Relaxed structures: HfTi4N5

A uniaxial stress strained HfTi4N5 along [010]. Positive strain is tensile. The atoms and the rest of the lattice relaxed, so that the only stress is the imposed one.

HfTi4N5 (Immm), -0.5% uniaxial strain along [010], relaxed in r2SCAN (VASP):
{"group": "Immm", "cell": {"a": 3.048, "b": 4.286, "c": 15.24}, "sites": [["Hf", "2c", 0, 0, 0.5], ["N", "2b", 0, 0.5, 0.5], ["N", "4j", 0, 0.5, 0.1034], ["N", "4j", 0, 0.5, 0.2994], ["Ti", "4i", 0, 0, 0.1047], ["Ti", "4i", 0, 0, 0.2977]]}

HfTi4N5 (Immm), -0.5% uniaxial strain along [010], relaxed in PBEsol (VASP):
{"group": "Immm", "cell": {"a": 3.023, "b": 4.257, "c": 15.129}, "sites": [["Hf", "2c", 0, 0, 0.5], ["N", "2b", 0, 0.5, 0.5], ["N", "4j", 0, 0.5, 0.1043], ["N", "4j", 0, 0.5, 0.2995], ["Ti", "4i", 0, 0, 0.1043], ["Ti", "4i", 0, 0, 0.2977]]}

HfTi4N5 (Immm), +0.5% uniaxial strain along [010], relaxed in r2SCAN (VASP):
{"group": "Immm", "cell": {"a": 3.043, "b": 4.329, "c": 15.21}, "sites": [["Hf", "2c", 0, 0, 0.5], ["N", "2b", 0, 0.5, 0.5], ["N", "4j", 0, 0.5, 0.1035], ["N", "4j", 0, 0.5, 0.2995], ["Ti", "4i", 0, 0, 0.1044], ["Ti", "4i", 0, 0, 0.2976]]}

HfTi4N5 (Immm), +0.5% uniaxial strain along [010], relaxed in PBEsol (VASP):
{"group": "Immm", "cell": {"a": 3.019, "b": 4.3, "c": 15.103}, "sites": [["Hf", "2c", 0, 0, 0.5], ["N", "2b", 0, 0.5, 0.5], ["N", "4j", 0, 0.5, 0.1043], ["N", "4j", 0, 0.5, 0.2996], ["Ti", "4i", 0, 0, 0.1041], ["Ti", "4i", 0, 0, 0.2976]]}

HfTi4N5 (Immm), +1% uniaxial strain along [010], relaxed in r2SCAN (VASP):
{"group": "Immm", "cell": {"a": 3.04, "b": 4.351, "c": 15.195}, "sites": [["Hf", "2c", 0, 0, 0.5], ["N", "2b", 0, 0.5, 0.5], ["N", "4j", 0, 0.5, 0.1035], ["N", "4j", 0, 0.5, 0.2996], ["Ti", "4i", 0, 0, 0.1043], ["Ti", "4i", 0, 0, 0.2976]]}

HfTi4N5 (Immm), +1% uniaxial strain along [010], relaxed in PBEsol (VASP):
{"group": "Immm", "cell": {"a": 3.016, "b": 4.321, "c": 15.088}, "sites": [["Hf", "2c", 0, 0, 0.5], ["N", "2b", 0, 0.5, 0.5], ["N", "4j", 0, 0.5, 0.1044], ["N", "4j", 0, 0.5, 0.2997], ["Ti", "4i", 0, 0, 0.104], ["Ti", "4i", 0, 0, 0.2976]]}

HfTi4N5 (Immm), +1% uniaxial strain along [010], other dimensions held, relaxed in r2SCAN (VASP):
{"group": "Immm", "cell": {"a": 3.045, "b": 4.351, "c": 15.225}, "sites": [["Hf", "2c", 0, 0, 0.5], ["N", "2b", 0, 0.5, 0.5], ["N", "4j", 0, 0.5, 0.1034], ["N", "4j", 0, 0.5, 0.2996], ["Ti", "4i", 0, 0, 0.1044], ["Ti", "4i", 0, 0, 0.2976]]}

HfTi4N5 (Immm), +1% uniaxial strain along [010], other dimensions held, relaxed in PBEsol (VASP):
{"group": "Immm", "cell": {"a": 3.021, "b": 4.321, "c": 15.116}, "sites": [["Hf", "2c", 0, 0, 0.5], ["N", "2b", 0, 0.5, 0.5], ["N", "4j", 0, 0.5, 0.1043], ["N", "4j", 0, 0.5, 0.2996], ["Ti", "4i", 0, 0, 0.104], ["Ti", "4i", 0, 0, 0.2976]]}
